Computed properties of ZrCu3C (Pm-3m)

ZrCu3C was built from ZrRu3C (Pm-3m) by replacing Ru by Re, then replacing Re by Cu.

Method
We optimised the atoms and lattice with plane-wave PBE in our DFT code, keeping the symmetry. We then ran r2SCAN (VASP) on the result. For comparison we relaxed it with the machine-learned potential PET-MAD-S 1.6.

Computing times, on virtual CPUs of a shared Intel Xeon (Granite Rapids) server
Method | k-points | One run
PBE (our DFT code) | 9×9×9 | 19 s on 1 CPU
r2SCAN (VASP) | 9×9×9 | not given
PET-MAD-S 1.6 | n/a | under 1 s on 1 CPU
One run is the wall time to compute the 5-atom cell from scratch, at fixed geometry with those k-points, plus any analysis of its bands, orbitals and charges, which differs between methods.

A machine-learned potential finds that this structure, once disturbed, distorts and gains at least 342 meV per atom. The density of states is a broadened average over interpolated bands, and can be 20% or more from the value at the Fermi level itself. The formation energy's elemental references include diamond-cubic C.

Structure
The crystal is cubic (Pm-3m). Its primitive cell in fractional coordinates:
a, b, c = 4.007, 4.007, 4.007 Å; α, β, γ = 90°, 90°, 90°
C 0.5 0.5 0.5
Zr 0 0 0
Cu 0 0.5 0.5
Cu 0.5 0 0.5
Cu 0.5 0.5 0

Properties
Formation energy (eV/atom): PBE gives 0.384, PET-MAD-S 1.6 gives 0.401
Volume per atom (Å³): PBE gives 12.87, PET-MAD-S 1.6 gives 12.67
Bulk modulus (GPa): PBE gives 156, PET-MAD-S 1.6 gives 173
Density of states at E_F (states/eV per atom): PBE gives 0.78, r2SCAN gives 0.64
Shear modulus (GPa): PBE gives 25, PET-MAD-S 1.6 gives 26
Highest phonon at Γ (cm⁻¹): PBE gives 467, PET-MAD-S 1.6 gives 486

It has no band gap in PBE.

Stability
At 0 K, PBE finds it unstable, with imaginary vibration at the zone centre (down to 114i cm⁻¹). In PBE it is unstable against its elements.